Cr2SeO6 (P42/mnm)

The starting structure is that of Cr2TeO6 (P42/mnm), with Te replaced by Se.

VASP relaxed the atoms and the lattice in PBE+U, with PBE PAW potentials (O, Cr_pv, Se), a 520 eV cutoff, Gaussian smearing of 0.05 eV, U = 3.7 eV on Cr d and 5×5×3 k-points along the computed cell's own vectors. r2SCAN was run once at that geometry, with no U, from the same starting spins. Its potential for Cr has the 3p shell in the core. The spins are collinear and spin–orbit coupling is left out, so no moment has an orbital part. An atom's moment is the part within a sphere round it, so the atoms' moments needn't add up to the cell's. In a test, such moments on V to Ni lay typically 0.2 to 0.4 μB from measured ordered moments. In a test, a search of spin orders like the one below ended with antiparallel spins for three in four known antiferromagnets, and with parallel ones for seven in eight ferromagnets.

Computing times, on virtual CPUs of a shared server
Method | k-points | Work | Runs | Total CPU time
PBE+U (VASP) | 5×5×3 | 1 cell of 18 atoms, relaxed | 6 | 25 min
r2SCAN (VASP) | 5×5×3 | 1 cell of 18 atoms, fixed geometry | 1 | 9.6 min
A total includes any relaxation, mostly from another method's geometry, and further runs for band edges, spin states, other properties or references, whose cells and meshes can differ.

The PBE+U formation energy is against the pure elements, each relaxed by the same method but with no U on Cr. It includes the fitted corrections of Wang et al. (2021) that the Materials Project uses: −0.687 eV for each O and −1.999 eV for each Cr. In a test on known compounds, such values lay typically 0.05 eV per atom from measured enthalpies, and over 0.18 in one case of ten. It doesn't show whether the crystal is stable against other compounds.

Property | Method and value
Net spin moment of the 18-atom cell | PBE+U gives 0.00 μB, r2SCAN gives 0.00 μB
Formation energy | PBE+U gives −1.743 eV/atom
Volume | PBE+U gives 10.16 Å³ per atom

In PBE+U the state given has antiparallel spins that cancel, and a gap at the computed k-points. Its spins started with sizes of 4 μB on Cr. The crystal was first relaxed from a start with parallel spins, and two other patterns of signs were then tried at that geometry. The lower lay 48 meV per atom of Cr below the first state, so it was relaxed in its turn and is the one given. The first had parallel spins, with a net moment of 12.00 μB for this cell. An order that wasn't tried may lie lower. The relaxation kept the symmetry of the atoms and their starting spins. Any distortions of under 0.02 Å were then averaged out.

The crystal is tetragonal (P42/mnm). Its 18-atom cell in POSCAR format:
Cr2SeO6
1.0
4.5394 0 0
0 4.5394 0
0 0 8.8765
O Cr Se
12 4 2
Direct
0.7111 0.2889 0
0.2111 0.2111 0.5
0.7889 0.7889 0.5
0.2889 0.7111 0
0.3134 0.6866 0.6566
0.6866 0.3134 0.6566
0.3134 0.6866 0.3434
0.1866 0.1866 0.1566
0.8134 0.8134 0.1566
0.8134 0.8134 0.8434
0.6866 0.3134 0.3434
0.1866 0.1866 0.8434
0 0 0.3357
0.5 0.5 0.1643
0.5 0.5 0.8357
0 0 0.6643
0 0 0
0.5 0.5 0.5

Spin moments in μB, in the same order of atoms:
PBE+U: 0.00 0.00 0.00 0.00 0.00 0.00 0.00 0.00 0.00 0.00 0.00 0.00 2.86 −2.86 2.86 −2.86 0.00 0.00
r2SCAN: 0.00 0.00 0.00 0.00 0.00 0.00 0.00 0.00 0.00 0.00 0.00 0.00 2.76 −2.76 2.76 −2.76 0.00 0.00